Relaxed structures: YScN2

One point defect at a time was put into YScN2: N vacancy (site 2 of 4); Y-on-Sc antisite (site 2 of 2). The perfect cell has 24 atoms. Its lattice was held, and the atoms relaxed.

A neutral N vacancy (site 2 of 4) in YScN2 (P2/m), 24-atom cell, relaxed in r2SCAN:
{"group": "C2/m", "cell": {"a": 11.55, "b": 6.654, "c": 9.979, "beta": 125.3}, "sites": [["N", "2d", 0, 0.5, 0.5], ["N", "4f", 0.25, 0.25, 0.5], ["N", "4i", 0.1749, 0, 0.1735], ["N", "4i", 0.1773, 0.5, 0.1703], ["N", "8j", 0.0935, 0.2483, 0.8365], ["Sc", "4i", 0.2487, 0, 0.994], ["Sc", "8j", 0.1745, 0.2622, 0.6791], ["Y", "4g", 0, 0.2516, 0], ["Y", "4i", 0.0815, 0, 0.3346], ["Y", "4i", 0.0827, 0.5, 0.3363]]}

A neutral N vacancy (site 2 of 4) in YScN2 (P2/m), 24-atom cell, relaxed in PBEsol:
{"group": "C2/m", "cell": {"a": 11.46, "b": 6.607, "c": 9.906, "beta": 125.3}, "sites": [["N", "2c", 0, 0, 0.5], ["N", "4f", 0.25, 0.25, 0.5], ["N", "4i", 0.175, 0.5, 0.174], ["N", "4i", 0.1776, 0, 0.1706], ["N", "8j", 0.0936, 0.2516, 0.8366], ["Sc", "4i", 0.2489, 0.5, 0.9943], ["Sc", "8j", 0.1743, 0.2379, 0.6783], ["Y", "4g", 0, 0.2484, 0], ["Y", "4i", 0.081, 0.5, 0.334], ["Y", "4i", 0.0825, 0, 0.3356]]}

A neutral Y-on-Sc antisite (site 2 of 2) in YScN2 (P2/m), 24-atom cell, relaxed in r2SCAN:
{"group": "C2/m", "cell": {"a": 11.55, "b": 6.654, "c": 9.979, "beta": 125.3}, "sites": [["N", "4h", 0, 0.2525, 0.5], ["N", "4i", 0.0739, 0.5, 0.83], ["N", "4i", 0.0755, 0, 0.825], ["N", "4i", 0.2494, 0.5, 0.5008], ["N", "8j", 0.1608, 0.2563, 0.1669], ["Sc", "2b", 0, 0.5, 0], ["Sc", "8j", 0.0846, 0.2523, 0.3317], ["Y", "2a", 0, 0, 0], ["Y", "4e", 0.25, 0.25, 0], ["Y", "4i", 0.166, 0.5, 0.6632], ["Y", "4i", 0.1665, 0, 0.6629]]}

A neutral Y-on-Sc antisite (site 2 of 2) in YScN2 (P2/m), 24-atom cell, relaxed in PBEsol:
{"group": "C2/m", "cell": {"a": 11.46, "b": 6.607, "c": 9.906, "beta": 125.3}, "sites": [["N", "4h", 0, 0.2523, 0.5], ["N", "4i", 0.0738, 0.5, 0.8298], ["N", "4i", 0.0753, 0, 0.8247], ["N", "4i", 0.2495, 0.5, 0.5009], ["N", "8j", 0.1607, 0.2564, 0.1669], ["Sc", "2b", 0, 0.5, 0], ["Sc", "8j", 0.0847, 0.2522, 0.3324], ["Y", "2a", 0, 0, 0], ["Y", "4e", 0.25, 0.25, 0], ["Y", "4i", 0.1663, 0.5, 0.6641], ["Y", "4i", 0.1667, 0, 0.6632]]}
